Relaxed structures: La2Ag4MgCd

In La2Ag4MgCd, every Mg atom was replaced by Ca or Tl. Each began in the structure of La2Ag4MgCd, and the atoms and the lattice relaxed within its symmetry.

La2Ag4MgCd (P4/mmm), relaxed in PBE (our DFT code):
{"group": "P4/mmm", "cell": {"a": 5.134, "c": 7.277}, "sites": [["Ag", "4i", 0, 0.5, 0.2452], ["Cd", "1d", 0.5, 0.5, 0.5], ["La", "1b", 0, 0, 0.5], ["La", "1c", 0.5, 0.5, 0], ["Mg", "1a", 0, 0, 0]]}

La2Ag4MgCd (P4/mmm), relaxed in PBEsol (VASP):
{"group": "P4/mmm", "cell": {"a": 5.033, "c": 7.123}, "sites": [["Ag", "4i", 0, 0.5, 0.2472], ["Cd", "1d", 0.5, 0.5, 0.5], ["La", "1b", 0, 0, 0.5], ["La", "1c", 0.5, 0.5, 0], ["Mg", "1a", 0, 0, 0]]}

La2Ag4MgCd (P4/mmm), relaxed in r2SCAN (our DFT code):
{"group": "P4/mmm", "cell": {"a": 5.102, "c": 7.223}, "sites": [["Ag", "4i", 0, 0.5, 0.2468], ["Cd", "1d", 0.5, 0.5, 0.5], ["La", "1b", 0, 0, 0.5], ["La", "1c", 0.5, 0.5, 0], ["Mg", "1a", 0, 0, 0]]}

La2Ag4MgCd (P4/mmm), relaxed in optB88-vdW (SIESTA):
{"group": "P4/mmm", "cell": {"a": 5.09, "c": 7.22}, "sites": [["Ag", "4i", 0, 0.5, 0.2463], ["Cd", "1d", 0.5, 0.5, 0.5], ["La", "1b", 0, 0, 0.5], ["La", "1c", 0.5, 0.5, 0], ["Mg", "1a", 0, 0, 0]]}

La2Ag4CaCd (P4/mmm), unstable to distortion according to a learned potential, relaxed in PBEsol (VASP):
{"group": "P4/mmm", "cell": {"a": 5.085, "c": 7.344}, "sites": [["Ag", "4i", 0, 0.5, 0.2594], ["Ca", "1a", 0, 0, 0], ["Cd", "1d", 0.5, 0.5, 0.5], ["La", "1b", 0, 0, 0.5], ["La", "1c", 0.5, 0.5, 0]]}

La2Ag4TlCd (P4/mmm), unstable to distortion according to a learned potential, relaxed in PBEsol (VASP):
{"group": "P4/mmm", "cell": {"a": 5.026, "c": 7.159}, "sites": [["Ag", "4i", 0, 0.5, 0.2577], ["Cd", "1d", 0.5, 0.5, 0.5], ["La", "1b", 0, 0, 0.5], ["La", "1c", 0.5, 0.5, 0], ["Tl", "1a", 0, 0, 0]]}

La2Ag4TlCd (P4/mmm), unstable to distortion according to a learned potential, relaxed in optB88-vdW (SIESTA):
{"group": "P4/mmm", "cell": {"a": 5.114, "c": 7.246}, "sites": [["Ag", "4i", 0, 0.5, 0.2597], ["Cd", "1d", 0.5, 0.5, 0.5], ["La", "1b", 0, 0, 0.5], ["La", "1c", 0.5, 0.5, 0], ["Tl", "1a", 0, 0, 0]]}
